Cu4BiAs (P4mm)

Cu4BiAs was derived from Cu4SbAs (P4mm; itself made from Cu2Sb by substitution) by replacing Sb by Bi.

PBEsol: plane-wave DFT (VASP), gave the structure

Computing times, on virtual CPUs of a shared server
Method | k-points | One run
PBEsol (VASP) | 9×9×6 | 2.3 min on 1 CPU
MS2 (VASP) | 9×9×6 | 6.8 min on 2 CPUs
One run is the wall time to compute the 6-atom cell from scratch, at fixed geometry with those k-points, plus any analysis of its bands, orbitals and charges, which differs between methods.

The density of states is a broadened average over interpolated bands, and can be 20% or more from the value at the Fermi level itself.

data_Cu4BiAs
_symmetry_space_group_name_H-M 'P4mm'
_symmetry_Int_Tables_number 99
_cell_length_a 3.912
_cell_length_b 3.912
_cell_length_c 6.084
_cell_angle_alpha 90
_cell_angle_beta 90
_cell_angle_gamma 90
loop_
_atom_site_label
_atom_site_fract_x
_atom_site_fract_y
_atom_site_fract_z
Cu1 0 0.5 0.0154
Cu2 0.5 0.5 0.2587
Cu3 0 0 0.7342
As1 0 0 0.29
Bi1 0.5 0.5 0.6863

Method | Formation energy (eV/atom) | Volume per atom (Å³) | Density of states at E_F (states/eV per atom)
PBEsol | 0.094 | 15.52 | 0.33

It has no band gap in PBEsol. The machine-learned potential MACE-MPA-0 has no result, as it relaxes the crystal to another structure.

In PBEsol it is unstable against its elements.